Relaxed structures: CdS

Hydrostatic pressure was applied to CdS. The atoms and the lattice relaxed at each pressure.

CdS (F-43m), relaxed in PBEsol (GPAW):
{"group": "F-43m", "cell": {"a": 5.817}, "sites": [["Cd", "4a", 0, 0, 0], ["S", "4c", 0.25, 0.25, 0.25]]}

CdS (F-43m), relaxed in rSCAN (GPAW):
{"group": "F-43m", "cell": {"a": 5.864}, "sites": [["Cd", "4a", 0, 0, 0], ["S", "4c", 0.25, 0.25, 0.25]]}

CdS (F-43m), at 0.5 GPa, relaxed in PBEsol (GPAW):
{"group": "F-43m", "cell": {"a": 5.802}, "sites": [["Cd", "4a", 0, 0, 0], ["S", "4c", 0.25, 0.25, 0.25]]}

CdS (F-43m), at 0.5 GPa, relaxed in rSCAN (GPAW):
{"group": "F-43m", "cell": {"a": 5.848}, "sites": [["Cd", "4a", 0, 0, 0], ["S", "4c", 0.25, 0.25, 0.25]]}

CdS (F-43m), at 1 GPa, relaxed in PBEsol (GPAW):
{"group": "F-43m", "cell": {"a": 5.787}, "sites": [["Cd", "4a", 0, 0, 0], ["S", "4c", 0.25, 0.25, 0.25]]}

CdS (F-43m), at 1 GPa, relaxed in rSCAN (GPAW):
{"group": "F-43m", "cell": {"a": 5.833}, "sites": [["Cd", "4a", 0, 0, 0], ["S", "4c", 0.25, 0.25, 0.25]]}

CdS (F-43m), at 2 GPa, relaxed in PBEsol (GPAW):
{"group": "F-43m", "cell": {"a": 5.76}, "sites": [["Cd", "4a", 0, 0, 0], ["S", "4c", 0.25, 0.25, 0.25]]}

CdS (F-43m), at 2 GPa, relaxed in rSCAN (GPAW):
{"group": "F-43m", "cell": {"a": 5.805}, "sites": [["Cd", "4a", 0, 0, 0], ["S", "4c", 0.25, 0.25, 0.25]]}
